Relaxed structures: LiOsF6

In LiOsF6, every Os atom was replaced by Fe or Ru. Each began in the structure of LiOsF6, and the atoms and the lattice relaxed within its symmetry.

LiOsF6 (R-3), spin-polarized, relaxed in LDA (SIESTA) (doubtful: it relaxed to a cell whose proportions differ from the given one's by over 8%):
{"group": "R-3", "cell": {"a": 4.789, "c": 13.408}, "sites": [["F", "18f", 0.0088, 0.6573, 0.248], ["Li", "3a", 0, 0, 0], ["Os", "3b", 0, 0, 0.5]]}

LiFeF6 (R-3), spin-polarized, relaxed in HSE06 (our DFT code):
{"group": "R-3", "cell": {"a": 5.103, "c": 13.11}, "sites": [["F", "18f", 0.0314, 0.6115, 0.2433], ["Fe", "3b", 0, 0, 0.5], ["Li", "3a", 0, 0, 0]]}

LiFeF6 (R-3), spin-polarized, relaxed in PBEsol (our DFT code):
{"group": "R-3", "cell": {"a": 5.013, "c": 13.085}, "sites": [["F", "18f", 0.029, 0.6245, 0.244], ["Fe", "3b", 0, 0, 0.5], ["Li", "3a", 0, 0, 0]]}

LiFeF6 (R-3), spin-polarized, relaxed in r2SCAN (our DFT code):
{"group": "R-3", "cell": {"a": 4.884, "c": 13.067}, "sites": [["F", "18f", 0.0278, 0.7226, 0.5774], ["Fe", "3b", 0, 0, 0.5], ["Li", "3a", 0, 0, 0]]}

LiFeF6 (R-3), spin-polarized, relaxed in LDA (SIESTA):
{"group": "R-3", "cell": {"a": 4.644, "c": 12.866}, "sites": [["F", "18f", 0, 0.6934, 0.5785], ["Fe", "3b", 0, 0, 0.5], ["Li", "3a", 0, 0, 0]]}

LiRuF6 (R-3), spin-polarized, relaxed in HSE06 (our DFT code):
{"group": "R-3", "cell": {"a": 5.316, "c": 13.494}, "sites": [["F", "18f", 0.0179, 0.5887, 0.2459], ["Li", "3a", 0, 0, 0], ["Ru", "3b", 0, 0, 0.5]]}

LiRuF6 (R-3), spin-polarized, relaxed in LDA (SIESTA) (doubtful: it relaxed to a cell whose proportions differ from the given one's by over 8%):
{"group": "R-3", "cell": {"a": 4.766, "c": 13.301}, "sites": [["F", "18f", 0.0071, 0.685, 0.5811], ["Li", "3a", 0, 0, 0], ["Ru", "3b", 0, 0, 0.5]]}

LiFeF6 (R-3), held on the lattice of LiOsF6, spin-polarized, relaxed in HSE06 (our DFT code):
{"group": "R-3", "cell": {"a": 5.351, "c": 13.576}, "sites": [["F", "18f", 0.0311, 0.4709, 0.2409], ["Fe", "3b", 0, 0, 0.5], ["Li", "3a", 0, 0, 0]]}

LiFeF6 (R-3), held on the lattice of LiOsF6, spin-polarized, relaxed in PBEsol (our DFT code):
{"group": "R-3", "cell": {"a": 5.255, "c": 13.577}, "sites": [["F", "18f", 0.0286, 0.5816, 0.2415], ["Fe", "3b", 0, 0, 0.5], ["Li", "3a", 0, 0, 0]]}

LiFeF6 (R-3), held on the lattice of LiOsF6, spin-polarized, relaxed in r2SCAN (our DFT code):
{"group": "R-3", "cell": {"a": 5.055, "c": 13.58}, "sites": [["F", "18f", 0.0277, 0.6125, 0.2415], ["Fe", "3b", 0, 0, 0.5], ["Li", "3a", 0, 0, 0]]}

LiFeF6 (R-3), held on the lattice of LiOsF6, spin-polarized, relaxed in LDA (SIESTA) (doubtful: it relaxed to a cell whose proportions differ from the given one's by over 8%):
{"group": "R-3", "cell": {"a": 4.789, "c": 13.409}, "sites": [["F", "18f", 0.0185, 0.7122, 0.5758], ["Fe", "3b", 0, 0, 0.5], ["Li", "3a", 0, 0, 0]]}
